Relaxed structures: Hg3Zn3STe5

In Hg3Zn3STe5, every Hg atom was replaced by Mg, Cd or Pb. Each began in the structure of Hg3Zn3STe5, and the atoms and the lattice relaxed within its symmetry.

Hg3Zn3STe5 (P3m1), relaxed in PBEsol+D3(BJ) (SIESTA):
{"group": "P3m1", "cell": {"a": 4.349, "c": 21.431}, "sites": [["Hg", "1b", "1/3", "2/3", 0.0092], ["Hg", "1c", "2/3", "1/3", 0.157], ["Hg", "1c", "2/3", "1/3", 0.5033], ["S", "1b", "1/3", "2/3", 0.1264], ["Te", "1b", "1/3", "2/3", 0.45], ["Te", "1b", "1/3", "2/3", 0.7947], ["Te", "1c", "2/3", "1/3", 0.2885], ["Te", "1c", "2/3", "1/3", 0.6326], ["Te", "1c", "2/3", "1/3", 0.956], ["Zn", "1b", "1/3", "2/3", 0.327], ["Zn", "1b", "1/3", "2/3", 0.672], ["Zn", "1c", "2/3", "1/3", 0.8333]]}

Mg3Zn3STe5 (P3m1), relaxed in PBEsol (Quantum ESPRESSO):
{"group": "P3m1", "cell": {"a": 4.319, "c": 21.302}, "sites": [["Mg", "1b", "1/3", "2/3", 0.0123], ["Mg", "1c", "2/3", "1/3", 0.1532], ["Mg", "1c", "2/3", "1/3", 0.5001], ["S", "1b", "1/3", "2/3", 0.1264], ["Te", "1b", "1/3", "2/3", 0.4492], ["Te", "1b", "1/3", "2/3", 0.7967], ["Te", "1c", "2/3", "1/3", 0.2847], ["Te", "1c", "2/3", "1/3", 0.6315], ["Te", "1c", "2/3", "1/3", 0.9609], ["Zn", "1b", "1/3", "2/3", 0.3254], ["Zn", "1b", "1/3", "2/3", 0.6726], ["Zn", "1c", "2/3", "1/3", 0.837]]}

Mg3Zn3STe5 (P3m1), relaxed in PBEsol+D3(BJ) (SIESTA):
{"group": "P3m1", "cell": {"a": 4.315, "c": 21.125}, "sites": [["Mg", "1b", "1/3", "2/3", 0.0129], ["Mg", "1c", "2/3", "1/3", 0.1523], ["Mg", "1c", "2/3", "1/3", 0.4999], ["S", "1b", "1/3", "2/3", 0.1276], ["Te", "1b", "1/3", "2/3", 0.4494], ["Te", "1b", "1/3", "2/3", 0.7968], ["Te", "1c", "2/3", "1/3", 0.2841], ["Te", "1c", "2/3", "1/3", 0.6313], ["Te", "1c", "2/3", "1/3", 0.9619], ["Zn", "1b", "1/3", "2/3", 0.3248], ["Zn", "1b", "1/3", "2/3", 0.6718], ["Zn", "1c", "2/3", "1/3", 0.8372]]}

Cd3Zn3STe5 (P3m1), relaxed in PBEsol (Quantum ESPRESSO):
{"group": "P3m1", "cell": {"a": 4.352, "c": 21.555}, "sites": [["Cd", "1b", "1/3", "2/3", 0.009], ["Cd", "1c", "2/3", "1/3", 0.1576], ["Cd", "1c", "2/3", "1/3", 0.5028], ["S", "1b", "1/3", "2/3", 0.1256], ["Te", "1b", "1/3", "2/3", 0.4498], ["Te", "1b", "1/3", "2/3", 0.7946], ["Te", "1c", "2/3", "1/3", 0.2886], ["Te", "1c", "2/3", "1/3", 0.6325], ["Te", "1c", "2/3", "1/3", 0.9559], ["Zn", "1b", "1/3", "2/3", 0.3277], ["Zn", "1b", "1/3", "2/3", 0.6721], ["Zn", "1c", "2/3", "1/3", 0.8339]]}

Cd3Zn3STe5 (P3m1), relaxed in PBEsol+D3(BJ) (SIESTA):
{"group": "P3m1", "cell": {"a": 4.329, "c": 21.383}, "sites": [["Cd", "1b", "1/3", "2/3", 0.01], ["Cd", "1c", "2/3", "1/3", 0.1566], ["Cd", "1c", "2/3", "1/3", 0.5026], ["S", "1b", "1/3", "2/3", 0.1266], ["Te", "1b", "1/3", "2/3", 0.4498], ["Te", "1b", "1/3", "2/3", 0.7947], ["Te", "1c", "2/3", "1/3", 0.2877], ["Te", "1c", "2/3", "1/3", 0.6321], ["Te", "1c", "2/3", "1/3", 0.957], ["Zn", "1b", "1/3", "2/3", 0.327], ["Zn", "1b", "1/3", "2/3", 0.6714], ["Zn", "1c", "2/3", "1/3", 0.8343]]}

Pb3Zn3STe5 (P3m1), unstable to distortion according to a learned potential, relaxed in PBEsol (Quantum ESPRESSO):
{"group": "P3m1", "cell": {"a": 4.321, "c": 25.017}, "sites": [["Pb", "1b", "1/3", "2/3", 0.9968], ["Pb", "1c", "2/3", "1/3", 0.1683], ["Pb", "1c", "2/3", "1/3", 0.511], ["S", "1b", "1/3", "2/3", 0.1196], ["Te", "1b", "1/3", "2/3", 0.4435], ["Te", "1b", "1/3", "2/3", 0.7901], ["Te", "1c", "2/3", "1/3", 0.3036], ["Te", "1c", "2/3", "1/3", 0.6483], ["Te", "1c", "2/3", "1/3", 0.9293], ["Zn", "1b", "1/3", "2/3", 0.3361], ["Zn", "1b", "1/3", "2/3", 0.6819], ["Zn", "1c", "2/3", "1/3", 0.8214]]}

Pb3Zn3STe5 (P3m1), unstable to distortion according to a learned potential, relaxed in PBEsol+D3(BJ) (SIESTA):
{"group": "P3m1", "cell": {"a": 4.323, "c": 24.991}, "sites": [["Pb", "1b", "1/3", "2/3", 0.9968], ["Pb", "1c", "2/3", "1/3", 0.1697], ["Pb", "1c", "2/3", "1/3", 0.5125], ["S", "1b", "1/3", "2/3", 0.1192], ["Te", "1b", "1/3", "2/3", 0.4438], ["Te", "1b", "1/3", "2/3", 0.7893], ["Te", "1c", "2/3", "1/3", 0.3041], ["Te", "1c", "2/3", "1/3", 0.6483], ["Te", "1c", "2/3", "1/3", 0.9279], ["Zn", "1b", "1/3", "2/3", 0.3367], ["Zn", "1b", "1/3", "2/3", 0.6815], ["Zn", "1c", "2/3", "1/3", 0.8203]]}

Cd3Zn3STe5 (P3m1), held on the lattice of Hg3Zn3STe5, relaxed in r2SCAN (VASP):
{"group": "P3m1", "cell": {"a": 4.396, "c": 21.797}, "sites": [["Cd", "1b", "1/3", "2/3", 0.0084], ["Cd", "1c", "2/3", "1/3", 0.158], ["Cd", "1c", "2/3", "1/3", 0.5027], ["S", "1b", "1/3", "2/3", 0.1252], ["Te", "1b", "1/3", "2/3", 0.4499], ["Te", "1b", "1/3", "2/3", 0.7945], ["Te", "1c", "2/3", "1/3", 0.2889], ["Te", "1c", "2/3", "1/3", 0.6326], ["Te", "1c", "2/3", "1/3", 0.9557], ["Zn", "1b", "1/3", "2/3", 0.328], ["Zn", "1b", "1/3", "2/3", 0.6722], ["Zn", "1c", "2/3", "1/3", 0.8339]]}

Cd3Zn3STe5 (P3m1), held on the lattice of Hg3Zn3STe5, relaxed in PBEsol (Quantum ESPRESSO):
{"group": "P3m1", "cell": {"a": 4.362, "c": 21.631}, "sites": [["Cd", "1b", "1/3", "2/3", 0.0089], ["Cd", "1c", "2/3", "1/3", 0.1577], ["Cd", "1c", "2/3", "1/3", 0.5027], ["S", "1b", "1/3", "2/3", 0.1254], ["Te", "1b", "1/3", "2/3", 0.4499], ["Te", "1b", "1/3", "2/3", 0.7945], ["Te", "1c", "2/3", "1/3", 0.2887], ["Te", "1c", "2/3", "1/3", 0.6324], ["Te", "1c", "2/3", "1/3", 0.9559], ["Zn", "1b", "1/3", "2/3", 0.3279], ["Zn", "1b", "1/3", "2/3", 0.672], ["Zn", "1c", "2/3", "1/3", 0.8339]]}

Cd3Zn3STe5 (P3m1), held on the lattice of Hg3Zn3STe5, relaxed in PBEsol+D3(BJ) (SIESTA):
{"group": "P3m1", "cell": {"a": 4.349, "c": 21.433}, "sites": [["Cd", "1b", "1/3", "2/3", 0.0098], ["Cd", "1c", "2/3", "1/3", 0.1567], ["Cd", "1c", "2/3", "1/3", 0.5024], ["S", "1b", "1/3", "2/3", 0.1266], ["Te", "1b", "1/3", "2/3", 0.45], ["Te", "1b", "1/3", "2/3", 0.7948], ["Te", "1c", "2/3", "1/3", 0.2878], ["Te", "1c", "2/3", "1/3", 0.6322], ["Te", "1c", "2/3", "1/3", 0.9571], ["Zn", "1b", "1/3", "2/3", 0.3271], ["Zn", "1b", "1/3", "2/3", 0.6713], ["Zn", "1c", "2/3", "1/3", 0.8343]]}
